Tetragonal SrPdZnGa2 from first principles

This crystal was modelled from SrPdZnGe2 (I-4m2; itself made from LaCu2Ge2 by substitution) by replacing Ge by Ga.

Method
Structure relaxed by PBE in the program VASP. Relaxed separately: the machine-learned potential PET-OMAD-S.

Computing times, on virtual CPUs of a shared server
Method | k-points | One run
PBE (VASP) | 8×8×8 | 92 s on 1 CPU
PET-OMAD-S | n/a | under 1 s on 1 CPU
One run is the wall time to compute the 5-atom cell from scratch, at fixed geometry with those k-points, plus any analysis of its bands, orbitals and charges, which differs between methods.

The density of states is a broadened average over interpolated bands, and can be 20% or more from the value at the Fermi level itself.

Structure
data_SrPdZnGa2
_symmetry_space_group_name_H-M 'I-4m2'
_symmetry_Int_Tables_number 119
_cell_length_a 4.544
_cell_length_b 4.544
_cell_length_c 10.147
_cell_angle_alpha 90
_cell_angle_beta 90
_cell_angle_gamma 90
loop_
_atom_site_label
_atom_site_fract_x
_atom_site_fract_y
_atom_site_fract_z
Zn1 0.5 0 0.25
Ga1 0 0 0.3699
Sr1 0 0 0
Pd1 0 0.5 0.25

Properties
Method | Formation energy (eV/atom) | Volume per atom (Å³) | Bulk modulus (GPa) | Density of states at E_F (states/eV per atom)
PBE | −0.512 | 20.95 | n/a | 0.50
PET-OMAD-S | −0.530 | 19.67 | 67 | n/a

It has no band gap in PBE.

Stability
At 0 K, PET-OMAD-S finds no imaginary vibration in a supercell of 40 atoms.